Relaxed structures: LiHg2AlSe4

In LiHg2AlSe4, every Hg atom was replaced by Mg or Zn. Each began in the structure of LiHg2AlSe4, and the atoms and the lattice relaxed within its symmetry.

LiHg2AlSe4 (I-4), relaxed in LDA (GPAW):
{"group": "I-4", "cell": {"a": 5.799, "c": 11.762}, "sites": [["Al", "2c", 0, 0.5, 0.25], ["Hg", "2b", 0, 0, 0.5], ["Hg", "2d", 0, 0.5, 0.75], ["Li", "2a", 0, 0, 0], ["Se", "8g", 0.2186, 0.2564, 0.1273]]}

LiHg2AlSe4 (I-4), relaxed in OFR2 (VASP):
{"group": "I-4", "cell": {"a": 5.867, "c": 11.831}, "sites": [["Al", "2c", 0, 0.5, 0.25], ["Hg", "2b", 0, 0, 0.5], ["Hg", "2d", 0, 0.5, 0.75], ["Li", "2a", 0, 0, 0], ["Se", "8g", 0.2163, 0.7425, 0.1277]]}

LiHg2AlSe4 (I-4), relaxed in optB88-vdW (SIESTA):
{"group": "I-4", "cell": {"a": 5.96, "c": 12.05}, "sites": [["Al", "2c", 0, 0.5, 0.25], ["Hg", "2b", 0, 0, 0.5], ["Hg", "2d", 0, 0.5, 0.75], ["Li", "2a", 0, 0, 0], ["Se", "8g", 0.2144, 0.2559, 0.127]]}

LiMg2AlSe4 (I-4), relaxed in optB88-vdW (SIESTA):
{"group": "I-4", "cell": {"a": 5.853, "c": 11.771}, "sites": [["Al", "2c", 0, 0.5, 0.25], ["Li", "2a", 0, 0, 0], ["Mg", "2b", 0, 0, 0.5], ["Mg", "2d", 0, 0.5, 0.75], ["Se", "8g", 0.2326, 0.2583, 0.1274]]}

LiZn2AlSe4 (I-4), relaxed in OFR2 (VASP):
{"group": "I-4", "cell": {"a": 5.614, "c": 11.343}, "sites": [["Al", "2c", 0, 0.5, 0.25], ["Li", "2a", 0, 0, 0], ["Se", "8g", 0.2437, 0.2525, 0.3732], ["Zn", "2b", 0, 0, 0.5], ["Zn", "2d", 0, 0.5, 0.75]]}

LiZn2AlSe4 (I-4), relaxed in optB88-vdW (SIESTA):
{"group": "I-4", "cell": {"a": 5.72, "c": 11.556}, "sites": [["Al", "2c", 0, 0.5, 0.25], ["Li", "2a", 0, 0, 0], ["Se", "8g", 0.2437, 0.7451, 0.1262], ["Zn", "2b", 0, 0, 0.5], ["Zn", "2d", 0, 0.5, 0.75]]}
